Computed properties of AgAu5In2 (C2)

This crystal was modelled from Ag3In (I4/mmm) by replacing 83.3% of the Ag by Au in an ordered pattern.

r2SCAN: meta-GGA DFT (VASP), gave the structure
PBEsol: plane-wave DFT (VASP), relaxed for itself
MACE-MPA-0: machine-learned potential, relaxed for itself

Computing times, on virtual CPUs of a shared Intel Xeon server
Method | k-points | One run
r2SCAN (VASP) | 5×5×5 | 2.6 min on 12 CPUs
PBEsol (VASP) | 5×5×5 | 2.8 min on 6 CPUs
MACE-MPA-0 | n/a | under 1 s on 1 CPU
One run is the wall time to compute the 16-atom cell from scratch, at fixed geometry with those k-points, plus any analysis of its bands, orbitals and charges, which differs between methods.

In a related crystal, the density of states within 0.4 eV of E_F still moved on a denser k-mesh. The density of states is a broadened average over interpolated bands, and can be 20% or more from the value at the Fermi level itself.

Monoclinic, C2 (No. 5), with a = 6.031 Å, b = 16.913 Å, c = 5.778 Å, β = 91.1°
Au 2a (0, 0.7483, 0), 2b (0, 0.2514, 1/2), 2b (0, 0.7490, 1/2), 2a (0, 0.0005, 0), 2b (0, 0.5016, 1/2), 2a (0, 0.4989, 0), 4c (0.252, 0.3733, 0.253), 4c (0.237, 0.1267, 0.255)
Ag 2a (0, 0.2512, 0), 2b (0, 0.9991, 1/2)
In 4c (0.243, 0.6233, 0.246), 4c (0.250, 0.8767, 0.247)

Property | r2SCAN | PBEsol | MACE-MPA-0
Formation energy (eV/atom) | −0.132 | −0.129 | −0.123
Volume per atom (Å³) | 18.42 | 17.85 | 18.96
Bulk modulus (GPa) | n/a | n/a | 101
Density of states within 0.4 eV of E_F (states/eV per atom) | 0.32 | 0.33 | n/a

It has no band gap in r2SCAN.

At 0 K, MACE-MPA-0 finds no imaginary vibration in a supercell of 64 atoms.